Computed properties of C9H6FNO3Se (P-1)

C9H6FNO3Se was built from C9H6FNO3S (P-1) by replacing S by Se.

The geometry is from HSE06+D3 (VASP, 520 eV cutoff) under symmetry constraints. Values from r2SCAN+D3(BJ) (our DFT code) follow a separate relaxation.

Computing times, on virtual CPUs of a shared AMD EPYC server
Method | k-points | One run
HSE06+D3 (VASP) | 3×3×2 | not given
r2SCAN+D3(BJ) (our DFT code) | 4×3×2 | 87 s on 1 CPU
TASK (VASP) | 4×3×2 | not given
r2SCAN+D3(BJ)-ATM (our DFT code) | 4×3×2 | 63 s on 1 CPU
HSE12s (VASP) | 3×3×2 | not given
One run is the wall time to compute the 42-atom cell from scratch, at fixed geometry with those k-points, plus any analysis of its bands, orbitals and charges, which differs between methods. Semilocal runs correct the energies, forces and stresses of HSE06+D3 (VASP) and HSE12s (VASP) for a coarse k-mesh, and a single run's time leaves them out.

The formation energy's elemental references include diamond-cubic C. HSE06+D3 (VASP): In tests on layered crystals, this functional mostly had a layer's own lattice within 1%, but put the layers 2 to 3% too far apart. The HSE06+D3 k-mesh is coarse, which can put its gap about 0.05 eV off.

The crystal is triclinic, P-1 (No. 2), with a = 5.569 Å, b = 7.897 Å, c = 11.533 Å, α = 109.6°, β = 99.3°, γ = 94.1°. Its sites are H 2i (0.375, 0.460, 0.2775), 2i (0.237, 0.219, 0.0899), 2i (0.938, 0.001, 0.1215), 2i (0.710, 0.043, 0.2930), 2i (0.303, 0.861, 0.2527), 2i (0.127, 0.642, 0.0427); C 2i (0.259, 0.385, 0.6438), 2i (0.560, 0.495, 0.2694), 2i (0.676, 0.433, 0.1636), 2i (0.569, 0.302, 0.0385), 2i (0.339, 0.201, 0.0152), 2i (0.240, 0.077, 0.8963), 2i (0.369, 0.054, 0.7998), 2i (0.403, 0.845, 0.1775), 2i (0.303, 0.722, 0.0589); N 2i (0.096, 0.489, 0.8093); O 2i (0.053, 0.371, 0.6866), 2i (0.098, 0.297, 0.3745), 2i (0.236, 0.024, 0.4599); F 2i (0.559, 0.304, 0.4808); Se 2i (0.255, 0.233, 0.4769).

Property | HSE06+D3 | r2SCAN+D3(BJ)
Band gap (eV) | 4.01 | 3.14
Formation energy (eV/atom) | n/a | −0.141
Volume per atom (Å³) | 11.13 | 10.71

Local-orbital PBEsol+D3 in the program SIESTA disagrees on the band gap, giving 1.61 eV. rVV10 in our DFT code disagrees on the band gap, giving 2.07 eV. LDA in the program VASP has no result, as its relaxation didn't settle in 14 steps. The machine-learned potential SevenNet-l3i5+D3(BJ) has no result, as it relaxes the parent to another structure.

At 0 K, rVV10 in our DFT code finds no imaginary vibration at the zone centre.